Relaxed structures: BaRu2O6

Films of BaRu2O6 with (11-20) faces were cut to different thicknesses. Each has the bulk's composition, and bare surfaces. Indices refer to the conventional cell of the ordered crystal (P-31m). The in-plane lattice was held at the bulk's, and all atoms relaxed.

The (11-20) surface of BaRu2O6 (P-31m), 5.3 Å film, relaxed in r2SCAN:
18
Lattice="5.4796 0 0 0 9.1688 0 0 0 17.7011" pbc="T T F"
O 1.872 2.723 6.504
O 1.872 6.445 6.504
O 3.452 0 7.464
O 1.06 0 7.554
Ru 2.284 1.49 7.634
Ru 2.284 7.679 7.634
Ba 0.323 4.584 7.922
O 3.855 2.646 8.383
O 3.855 6.523 8.383
O 1.625 1.938 9.318
O 1.625 7.23 9.318
Ba 5.156 0 9.779
Ru 3.195 3.095 10.067
O 4.419 4.584 10.147
Ru 3.195 6.074 10.067
O 2.028 4.584 10.237
O 3.607 1.861 11.198
O 3.607 7.308 11.198

The (11-20) surface of BaRu2O6 (P-31m), 5.3 Å film, relaxed in PBEsol:
18
Lattice="5.4147 0 0 0 9.1451 0 0 0 17.7011" pbc="T T F"
O 1.815 2.741 6.532
O 1.815 6.404 6.532
O 3.408 0 7.424
O 1.031 0 7.561
Ru 2.249 1.486 7.639
Ru 2.249 7.66 7.639
Ba 0.332 4.573 7.941
O 3.807 2.636 8.372
O 3.807 6.509 8.372
O 1.608 1.936 9.329
O 1.608 7.209 9.329
Ba 5.083 0 9.76
Ru 3.166 3.087 10.062
O 4.384 4.573 10.14
Ru 3.166 6.058 10.062
O 2.006 4.573 10.277
O 3.599 1.832 11.169
O 3.599 7.313 11.169

The (11-20) surface of BaRu2O6 (P-31m), 7.9 Å film, relaxed in r2SCAN:
27
Lattice="5.4796 0 0 0 9.1688 0 0 0 20.341" pbc="T T F"
O 1.788 2.631 6.389
O 1.788 6.537 6.389
O 3.402 0 7.441
O 1.023 0 7.519
Ru 2.226 1.499 7.59
Ru 2.226 7.67 7.59
Ba 5.318 4.584 7.938
O 3.632 2.625 8.492
O 3.632 6.544 8.492
O 1.432 1.926 9.203
O 1.432 7.243 9.203
O 1.564 4.584 9.86
Ba 0 0 10.171
Ru 2.74 3.081 10.171
Ru 2.74 6.088 10.171
O 3.916 4.584 10.481
O 4.048 1.926 11.138
O 4.048 7.243 11.138
O 1.847 2.625 11.849
O 1.847 6.544 11.849
Ba 0.162 4.584 12.403
O 4.457 0 12.822
Ru 3.254 1.499 12.751
Ru 3.254 7.67 12.751
O 2.078 0 12.9
O 3.691 2.631 13.952
O 3.691 6.537 13.952

The (11-20) surface of BaRu2O6 (P-31m), 7.9 Å film, relaxed in PBEsol:
27
Lattice="5.4147 0 0 0 9.1451 0 0 0 20.341" pbc="T T F"
O 1.643 2.662 6.443
O 1.643 6.484 6.443
O 3.3 0 7.358
O 0.942 0 7.556
Ru 2.14 1.495 7.598
Ru 2.14 7.65 7.598
Ba 5.239 4.573 7.966
O 3.558 2.614 8.475
O 3.558 6.531 8.475
O 1.4 1.916 9.239
O 1.4 7.229 9.239
O 1.528 4.573 9.877
Ba 0 0 10.171
Ru 2.707 3.07 10.171
Ru 2.707 6.075 10.171
O 3.886 4.573 10.464
O 4.014 1.916 11.102
O 4.014 7.229 11.102
O 1.857 2.614 11.866
O 1.857 6.531 11.866
Ba 0.175 4.573 12.375
Ru 3.275 1.495 12.743
Ru 3.275 7.65 12.743
O 4.473 0 12.785
O 2.115 0 12.983
O 3.772 2.662 13.898
O 3.772 6.484 13.898

The (11-20) surface of BaRu2O6 (P-31m), 10.6 Å film, relaxed in r2SCAN:
36
Lattice="5.4796 0 0 0 9.1688 0 0 0 22.981" pbc="T T F"
O 2.339 2.581 6.31
O 2.339 6.588 6.31
O 1.399 0 7.46
O 3.787 0 7.462
Ru 2.606 1.497 7.571
Ru 2.606 7.672 7.571
Ba 5.393 4.584 8.204
O 4.024 2.379 8.637
O 4.024 6.79 8.637
O 1.672 1.933 9.125
O 1.672 7.236 9.125
O 2.171 4.584 9.349
Ba 5.383 0 9.9
Ru 2.957 3.037 10.174
Ru 2.957 6.131 10.174
O 4.163 4.584 10.638
O 3.657 1.61 11.252
O 3.657 7.559 11.252
O 1.822 2.975 11.729
O 1.822 6.194 11.729
O 1.316 0 12.343
Ru 2.523 1.547 12.807
Ru 2.523 7.622 12.807
Ba 0.097 4.584 13.081
O 3.308 0 13.632
O 3.808 2.651 13.856
O 3.808 6.517 13.856
O 1.455 2.206 14.344
O 1.455 6.963 14.344
Ba 0.087 0 14.777
Ru 2.874 3.087 15.41
Ru 2.874 6.081 15.41
O 1.692 4.584 15.519
O 4.08 4.584 15.521
O 3.141 2.003 16.671
O 3.141 7.166 16.671

The (11-20) surface of BaRu2O6 (P-31m), 10.6 Å film, relaxed in PBEsol:
36
Lattice="5.4147 0 0 0 9.1451 0 0 0 22.981" pbc="T T F"
O 2.28 2.603 6.338
O 2.28 6.543 6.338
O 3.733 0 7.446
O 1.35 0 7.46
Ru 2.554 1.49 7.582
Ru 2.554 7.655 7.582
Ba 5.297 4.573 8.228
O 3.974 2.38 8.645
O 3.974 6.766 8.645
O 1.641 1.912 9.151
O 1.641 7.233 9.151
O 2.129 4.573 9.362
Ba 5.302 0 9.882
Ru 2.917 3.03 10.178
Ru 2.917 6.115 10.178
O 4.12 4.573 10.645
O 3.612 1.597 11.245
O 3.612 7.548 11.245
O 1.803 2.976 11.736
O 1.803 6.17 11.736
O 1.295 0 12.336
Ru 2.498 1.542 12.803
Ru 2.498 7.603 12.803
Ba 0.113 4.573 13.099
O 3.286 0 13.619
O 3.773 2.66 13.83
O 3.773 6.485 13.83
O 1.44 2.193 14.336
O 1.44 6.952 14.336
Ba 0.118 0 14.753
Ru 2.861 3.083 15.4
Ru 2.861 6.062 15.4
O 1.682 4.573 15.535
O 4.065 4.573 15.521
O 3.134 1.97 16.643
O 3.134 7.175 16.643
